Monoclinic Ga4SbPAs2 from first principles

Ga4SbPAs2 was derived from Al2PAs (R3m; itself made from AlP by substitution) by replacing Al by Ga, then making a 2 + 2 superlattice of P and Sb (11-20) planes ({110} on the underlying cubic axes).

Structure relaxed by PBEsol in the program VASP. Relaxed separately: the machine-learned potential PET-OMat-S.

Computing times, on virtual CPUs of a shared server
Method | k-points | One run
PBEsol (VASP) | 4×4×3 | 5.3 min on 2 CPUs
PET-OMat-S | n/a | under 1 s on 1 CPU
One run is the wall time to compute the 16-atom cell from scratch, at fixed geometry with those k-points, plus any analysis of its bands, orbitals and charges, which differs between methods.

The formation energy's elemental references include orthorhombic P.

Property | PBEsol | PET-OMat-S
Band gap (eV) | 0.23 | n/a
Formation energy (eV/atom) | −0.265 | −0.285
Volume per atom (Å³) | 23.31 | 24.44
Bulk modulus (GPa) | n/a | 57

The PBEsol gap is so narrow that the bands may be crossed or inverted. Local-orbital PBE in the program CP2K has no result, as its relaxation didn't settle in 14 steps.

At 0 K, PET-OMat-S finds no imaginary vibration at the zone centre.

The crystal is monoclinic (Pc). Its primitive cell in POSCAR format:
Ga4SbPAs2
1.0
2.3118 -6.5883 0
-6.9817 -0.0141 0
0 0 -8.1017
Ga Sb P As
8 2 2 4
Direct
0.9829 0.9937 0.0224
0.015 0.0002 0.4828
0.515 0.0002 0.2672
0.4829 0.9937 0.7276
0.5035 0.5188 0.9995
0.498 0.4879 0.4978
0.998 0.4879 0.2522
0.0035 0.5188 0.7505
0.3752 0.1241 0.003
0.8752 0.1241 0.747
0.3753 0.1249 0.4915
0.8753 0.1249 0.2585
0.8748 0.6249 0.0069
0.8754 0.6255 0.4954
0.3754 0.6255 0.2546
0.3748 0.6249 0.7431